Cubic MgHf3As4 from first principles

This crystal was built from MgHf3N4 (Pm-3m) by replacing N by As.

How was it computed?
r2SCAN: meta-GGA DFT (our DFT code), gave the structure
HSE06: hybrid DFT (our DFT code), relaxed for itself
PBEsol: plane-wave DFT (our DFT code), relaxed for itself
MACE-MPA-0: machine-learned potential, relaxed for itself

Computing times, on virtual CPUs of a shared AMD EPYC server
Method | k-points | One run
r2SCAN (our DFT code) | 7×7×7 | 32 s on 1 CPU
r2SCAN (VASP) | 7×7×7 | not given
PBEsol (our DFT code) | 7×7×7 | 20 s on 1 CPU
SCAN (VASP) | 7×7×7 | not given
HSE06 (our DFT code) | 6×6×6 | 54 s on 6 CPUs
HISS (our DFT code) | 6×6×6 | 50 s on 6 CPUs
MACE-MPA-0 | n/a | under 1 s on 1 CPU
One run is the wall time to compute the 8-atom cell from scratch, at fixed geometry with those k-points, plus any analysis of its bands, orbitals and charges, which differs between methods.

HSE06 tends to make a metal's bands too wide and its moments too large, so a GGA is often nearer to measurement. The density of states is a broadened average over interpolated bands, and can be 20% or more from the value at the Fermi level itself.

What does the calculation predict?
Property | r2SCAN | HSE06 | PBEsol | MACE-MPA-0
Formation energy (eV/atom) | −1.007 | −0.997 | −0.870 | −0.861
Volume per atom (Å³) | 19.91 | 19.87 | 19.47 | 19.89
Bulk modulus (GPa) | n/a | 118 | 117 | 109
Density of states at E_F (states/eV per atom) | 0.30 | 0.25 | 0.31 | n/a
Shear modulus (GPa) | n/a | 71 | 68 | 63
Debye temperature from elasticity (K) | n/a | 343 | 334 | 324
Highest phonon at Γ (cm⁻¹) | 252 | 255 | n/a | 247

It has no band gap in r2SCAN, and the states at the Fermi level are mainly Hf d. It has none in HSE06 or HISS either.

What is known of its stability?
At 0 K, r2SCAN finds no imaginary vibration at the zone centre.

Where are the atoms?
The crystal is cubic, Pm-3m (No. 221), with a = 5.421 Å. Its sites are As 1b (1/2, 1/2, 1/2), 3d (0, 0, 1/2); Mg 1a (0, 0, 0); Hf 3c (0, 1/2, 1/2).